Co4In3Sn4Pb (Amm2)

This crystal was derived from CoSn2 (I4/mcm) by making a 1 + 1 superlattice of Sn and In (001) planes, then replacing 25% of the In by Pb in an ordered pattern.

How was it computed?
We optimised the atoms and lattice with plane-wave r2SCAN, keeping the symmetry. We then ran the hybrid HSE06 on the result. For comparison we relaxed it with PBEsol.

Computing times, on virtual CPUs of a shared AMD EPYC server
Method | k-points | One run
r2SCAN | 6×5×5 | 2.1 min on 1 CPU
PBEsol | 6×5×5 | 78 s on 1 CPU
r2SCAN+rVV10 | 6×5×5 | 94 s on 1 CPU
HSE06 | 6×5×5 | 1.8 min on 8 CPUs
One run is the wall time to compute the 12-atom cell from scratch, at fixed geometry with those k-points, plus any analysis of its bands, orbitals and charges, which differs between methods.

The properties listed below are for a state with no moment on Co. HSE06 tends to make a metal's bands too wide and its moments too large, so a GGA is often nearer to measurement. The density of states is a broadened average over interpolated bands, and can be 20% or more from the value at the Fermi level itself.

What does the calculation predict?
Formation energy (eV/atom): r2SCAN gives 0.126, PBEsol gives −0.044
Volume per atom (Å³): r2SCAN gives 18.47, PBEsol gives 18.07
Density of states within 0.4 eV of E_F (states/eV per atom): r2SCAN gives 0.69, HSE06 gives 0.39, PBEsol gives 0.78

It has no band gap in r2SCAN, and the states at the Fermi level are mainly Co d. It has none in HSE06 either.

What is known of its stability?
At 0 K, PBEsol finds no imaginary vibration at the zone centre. In r2SCAN it is unstable against its elements.

Where are the atoms?
The crystal is orthorhombic (Amm2). Its primitive cell in fractional coordinates:
a, b, c = 5.503, 6.346, 6.346 Å; α, β, γ = 90.45°, 90°, 90°
Co 0.2634 0.0006 0.9954
Co 0.7366 0.4954 0.5006
Co 0.2634 0.4954 0.5006
Co 0.7366 0.0006 0.9954
Pb 0 0.8225 0.3225
Sn 0.5 0.3339 0.8339
Sn 0.5 0.6569 0.1569
Sn 0.5 0.1618 0.3354
Sn 0.5 0.8354 0.6618
In 0 0.194 0.694
In 0 0.6926 0.811
In 0 0.311 0.1926